Relaxed structures: HfNbC2

Films of HfNbC2 with (11-20) faces were cut to different thicknesses. Each has the bulk's composition, and bare surfaces. The in-plane lattice was held at the bulk's, and all atoms relaxed.

HfNbC2 (P-6m2), relaxed in PBE (Quantum ESPRESSO):
{"group": "P-6m2", "cell": {"a": 3.21, "c": 5.313}, "sites": [["C", "2g", 0, 0, 0.2602], ["Hf", "1c", "1/3", "2/3", 0], ["Nb", "1f", "2/3", "1/3", 0.5]]}

The (11-20) surface of HfNbC2 (P-6m2), 4.8 Å film, relaxed in PBE (Quantum ESPRESSO):
12
Lattice="5.3127 0 0 0 5.5594 0 0 0 16.2113" pbc="T T F"
Hf 0 1.136 6.524
C 1.376 2.778 6.53
C 3.937 2.778 6.53
Nb 2.656 4.384 6.672
C 1.343 0.036 8.106
C 3.969 0.036 8.106
Nb 2.656 1.801 8.106
Hf 0 3.772 8.106
Nb 2.656 4.384 9.54
Hf 0 1.136 9.687
C 1.376 2.778 9.681
C 3.937 2.778 9.681

The (11-20) surface of HfNbC2 (P-6m2), 6.4 Å film, relaxed in PBE (Quantum ESPRESSO):
16
Lattice="5.3127 0 0 0 5.5594 0 0 0 17.8169" pbc="T T F"
Hf 0 1.158 6.485
C 1.383 2.763 6.622
C 3.93 2.763 6.622
Nb 2.656 4.383 6.649
C 1.358 0.023 8.006
C 3.955 0.023 8.006
Nb 2.656 1.78 8.132
Hf 0 3.785 8.106
Hf 0 1.005 9.711
Nb 2.656 4.56 9.685
C 1.358 2.803 9.811
C 3.955 2.803 9.811
Nb 2.656 1.604 11.168
C 1.383 5.542 11.195
C 3.93 5.542 11.195
Hf 0 3.937 11.332

The (11-20) surface of HfNbC2 (P-6m2), 8.0 Å film, relaxed in PBE (Quantum ESPRESSO):
20
Lattice="5.3127 0 0 0 5.5594 0 0 0 19.4226" pbc="T T F"
Hf 0 1.136 6.505
C 1.379 2.765 6.573
C 3.933 2.765 6.573
Nb 2.656 4.403 6.658
C 1.37 0.018 8.049
C 3.943 0.018 8.049
Nb 2.656 1.832 8.133
Hf 0 3.756 8.098
Hf 0 0.965 9.711
C 1.363 2.778 9.711
C 3.949 2.778 9.711
Nb 2.656 4.569 9.711
Nb 2.656 1.832 11.289
Hf 0 3.756 11.325
C 1.37 0.018 11.374
C 3.943 0.018 11.374
C 1.379 2.765 12.85
C 3.933 2.765 12.85
Nb 2.656 4.403 12.764
Hf 0 1.136 12.918

The (11-20) surface of HfNbC2 (P-6m2), 9.6 Å film, relaxed in PBE (Quantum ESPRESSO):
24
Lattice="5.3127 0 0 0 5.5594 0 0 0 21.0282" pbc="T T F"
Hf 0 1.141 6.484
C 1.375 2.763 6.583
C 3.938 2.763 6.583
Nb 2.656 4.398 6.646
C 1.369 0.02 8.037
C 3.944 0.02 8.037
Nb 2.656 1.831 8.123
Hf 0 3.753 8.111
Hf 0 0.957 9.692
C 1.379 2.777 9.747
C 3.933 2.777 9.747
Nb 2.656 4.596 9.689
Nb 2.656 1.817 11.339
Hf 0 3.737 11.336
C 1.379 5.557 11.282
C 3.933 5.557 11.282
Hf 0 0.973 12.917
Nb 2.656 4.611 12.905
C 1.369 2.8 12.991
C 3.944 2.8 12.991
Nb 2.656 1.618 14.383
C 1.375 5.543 14.445
C 3.938 5.543 14.445
Hf 0 3.921 14.544
